Monoclinic LiAsP3O10H from first principles

LiAsP3O10H was built from LiVP3O10H (C2) by replacing V by As.

How was it computed?
The DFT code relaxed the cell in PBEsol, with the DFT code's soft PAW datasets, plane waves to 420 eV, Gaussian smearing of 0.1 eV. That geometry also served for the hybrid HSEsol.

Computing times, on virtual CPUs of a shared Intel Xeon (Granite Rapids) server
Method | k-points | One run
PBEsol | 5×5×5 | 3 min on 1 CPU
r2SCAN | 5×5×5 | 1.8 min on 1 CPU
HSEsol | 3×3×3 | 8.4 min on 1 CPU
One run is the wall time to compute the 16-atom cell from scratch, at fixed geometry with those k-points, plus any analysis of its bands, orbitals and charges, which differs between methods.

A machine-learned potential finds that this structure, once disturbed, distorts and gains at least 16 meV per atom. The HSEsol k-mesh misses a band edge, which was reached by a step of 0.50 eV along the PBEsol bands. The formation energy's elemental references include orthorhombic P.

What does the calculation predict?
Band gap (eV): PBEsol gives 4.48, HSEsol gives 5.90
Formation energy (eV/atom): PBEsol gives −1.899
Volume per atom (Å³): PBEsol gives 16.53
Harmonic-mean electron mass (m_e): PBEsol gives 0.846

In PBEsol the gap is direct; the valence edge is mainly O p and As s; the conduction edge is mainly As p.

What is known of its stability?
At 0 K, the machine-learned potential MACE-MPA-0 finds it unstable, with imaginary vibration at the zone centre (down to 536i cm⁻¹).

Where are the atoms?
The crystal is monoclinic (C2). Its primitive cell in extended XYZ format, in Å:
16
Lattice="5.2298 -4.3924 0.1038 5.2298 4.3924 0.1038 -2.7519 0 5.7038" pbc="T T T"
H 5.23 2.345 0.104
Li 3.854 2.532 2.956
O 1.178 0.024 5.443
O 8.447 1.641 0.213
O 2.874 -1.215 3.786
O 2.973 0.57 2.069
O 3.362 2.256 4.971
O 4.346 2.256 0.941
O 4.734 0.57 3.843
O 4.833 -1.215 2.126
O -0.74 1.641 5.699
O 6.53 0.024 0.469
P 3.292 1.169 0.562
P 3.854 -0.441 2.956
P 4.416 1.169 5.35
As 5.23 -1.318 0.104